Relaxed structures: Cr2CoB2

Superlattices of Cr2CoB2 and Cr2NiB2 were built with (010) interfaces. Each has n planes of Co and then n of Ni, and n was varied. Each stands free: its atoms and lattice relaxed, so the two kinds of layer share one in-plane lattice. The two pure crystals are given unstrained, in the same structure.

Cr4CoNiB4 (Pmmm), 1 + 1 superlattice, relaxed in PBEsol (VASP):
{"group": "Pmmm", "cell": {"a": 3.011, "b": 4.337, "c": 6.562}, "sites": [["B", "2m", 0, 0.301, 0], ["B", "2p", 0.5, 0.2017, 0.5], ["Co", "1g", 0, 0.5, 0.5], ["Cr", "2q", 0, 0, 0.3032], ["Cr", "2t", 0.5, 0.5, 0.1996], ["Ni", "1b", 0.5, 0, 0]]}

Cr4CoNiB4 (Pmmn), 2 + 2 superlattice, relaxed in PBEsol (VASP):
{"group": "Pmmn", "origin": 2, "cell": {"a": 3.014, "b": 6.558, "c": 8.666}, "sites": [["B", "2a", 0.25, 0.25, 0.0235], ["B", "2a", 0.25, 0.25, 0.2241], ["B", "2a", 0.25, 0.25, 0.5261], ["B", "2a", 0.25, 0.25, 0.7264], ["Co", "2b", 0.25, 0.75, 0.1247], ["Cr", "4e", 0.25, 0.5505, 0.876], ["Cr", "4e", 0.25, 0.5528, 0.3741], ["Ni", "2b", 0.25, 0.75, 0.6253]]}
